Computed properties of Co2PtPdNi4 (Pmm2)

This crystal was built from Fe2PtPdNi4 (Pmm2; itself made from Ni3Fe by substitution) by replacing Fe by Co.

How was it computed?
r2SCAN: meta-GGA DFT (VASP), gave the structure
PBEsol: plane-wave DFT (VASP), relaxed for itself
optB88-vdW+SOC: plane-wave DFT (VASP), at the r2SCAN geometry

Computing times, on virtual CPUs of a shared AMD EPYC server
Method | k-points | One run
r2SCAN (VASP) | 10×11×5 | 8.3 min on 16 CPUs
PBEsol (VASP) | 10×11×5 | 3.2 min on 8 CPUs
optB88-vdW+SOC (VASP) | 10×11×5 | 14 min on 16 CPUs
rMS-RPBEl (VASP) | 10×11×5 | 9.1 min on 16 CPUs
One run is the wall time to compute the 8-atom cell from scratch, at fixed geometry with those k-points, plus any analysis of its bands, orbitals and charges, which differs between methods.

r2SCAN tends to overstate a metal's moments. The density of states is a broadened average over interpolated bands, and can be 20% or more from the value at the Fermi level itself. The spins were started parallel, and another order may lie lower.

Where are the atoms?
{"space_group": "Pmm2 (No. 25)", "abc_angstrom": [3.626, 3.656, 7.205], "angles": [90, 90, 90], "sites": [["Co", "1a", 0, 0, 0.01], ["Co", "1a", 0, 0, 0.4879], ["Ni", "1b", 0, 0.5, 0.7385], ["Ni", "1c", 0.5, 0, 0.2627], ["Ni", "1d", 0.5, 0.5, 0.4913], ["Ni", "1b", 0, 0.5, 0.2623], ["Pd", "1c", 0.5, 0, 0.7362], ["Pt", "1d", 0.5, 0.5, 0.011]]}

What is known of its stability?
At 0 K, the machine-learned potential MACE-MPA-0 finds no imaginary vibration in a supercell of 32 atoms.

What does the calculation predict?
Property | r2SCAN | PBEsol | optB88-vdW+SOC
Formation energy (eV/atom) | −0.022 | 0.012 | n/a
Spin moment per atom (μB) | 0.98 | 0.87 | 0.84
Volume per atom (Å³) | 11.94 | 11.61 | n/a
Density of states at E_F (states/eV per atom) | 0.97 | 1.44 | 1.51

It has no band gap in r2SCAN, and the states at the Fermi level are mainly Ni d and Co d.